Relaxed structures: CdZnO2

Films of CdZnO2 with (11-20) faces were cut to different thicknesses. Each has the bulk's composition, and bare surfaces. Indices refer to the conventional cell of the ordered crystal (R3m). On the cubic axes of the simpler crystal in which Zn and Cd aren't told apart, (11-20) is of the type {110}. The in-plane lattice was held at the bulk's, and all atoms relaxed.

The (11-20) surface of CdZnO2 (R3m), 5.0 Å film, relaxed in PBEsol (VASP):
12
Lattice="5.9976 0.0001 0 -1.889 5.5152 0 0 0 16.3661" pbc="T T F"
O 1.238 3.487 6.37
O 5.042 0.562 6.615
Cd 0.932 1.438 6.566
Zn 2.87 4.246 6.804
O 2.239 0.72 8.183
Zn 4.087 1.345 8.183
O 4.005 3.34 8.183
Cd 0.071 4.084 8.183
Zn 2.87 4.246 9.562
O 5.042 0.562 9.751
Cd 0.932 1.438 9.801
O 1.238 3.487 9.996

The (11-20) surface of CdZnO2 (R3m), 6.7 Å film, relaxed in PBEsol (VASP):
16
Lattice="5.9976 0.0001 0 -1.889 5.5152 0 0 0 18.0492" pbc="T T F"
O 1.257 3.515 6.285
Cd 0.889 1.494 6.602
O 5.047 0.532 6.707
Zn 2.874 4.205 6.89
Cd 0.06 4.128 8.037
O 2.183 0.762 8.211
Zn 4.046 1.337 8.169
O 4.021 3.331 8.192
O 1.238 3.52 9.838
O 4.966 0.573 9.857
Zn 3.102 4.094 9.881
Cd 1.004 1.37 10.012
Zn 3.819 1.447 11.159
O 4.103 3.29 11.342
Cd -0.055 4.252 11.447
O 2.202 0.758 11.764

The (11-20) surface of CdZnO2 (R3m), 8.4 Å film, relaxed in PBEsol (VASP):
20
Lattice="5.9976 0.0001 0 -1.889 5.5152 0 0 0 19.7322" pbc="T T F"
O 1.258 3.532 6.287
Cd 0.88 1.505 6.526
O 5.05 0.545 6.724
Zn 2.867 4.222 6.911
O 2.193 0.754 8.104
Cd 0.058 4.115 8.058
Zn 4.048 1.339 8.215
O 4.003 3.344 8.241
O 4.938 0.598 9.866
Cd 1.019 1.329 9.866
O 1.2 3.514 9.866
Zn 3.071 4.109 9.866
Zn 4.048 1.339 11.517
O 4.003 3.344 11.491
O 2.193 0.754 11.628
Cd 0.058 4.115 11.674
Zn 2.867 4.222 12.822
O 5.05 0.545 13.008
Cd 0.88 1.505 13.206
O 1.258 3.532 13.445

The (11-20) surface of CdZnO2 (R3m), 10.1 Å film, relaxed in PBEsol (VASP):
24
Lattice="5.9976 0.0001 0 -1.889 5.5152 0 0 0 21.4153" pbc="T T F"
O 1.269 3.543 6.241
Cd 0.883 1.526 6.538
O 5.072 0.538 6.788
Zn 2.861 4.213 6.929
Cd 0.031 4.137 7.985
O 2.193 0.765 8.117
Zn 4.048 1.344 8.251
O 4.003 3.345 8.255
O 1.205 3.507 9.761
O 4.926 0.601 9.922
Cd 1.012 1.329 9.884
Zn 3.064 4.107 9.905
Zn 4.009 1.349 11.51
O 3.981 3.359 11.493
Cd 0.068 4.087 11.532
O 2.149 0.749 11.655
O 4.947 0.588 13.16
Zn 3.103 4.102 13.164
O 1.249 3.522 13.298
Cd 0.975 1.379 13.431
Zn 3.806 1.455 14.486
O 4.128 3.296 14.628
Cd -0.061 4.284 14.877
O 2.214 0.786 15.175
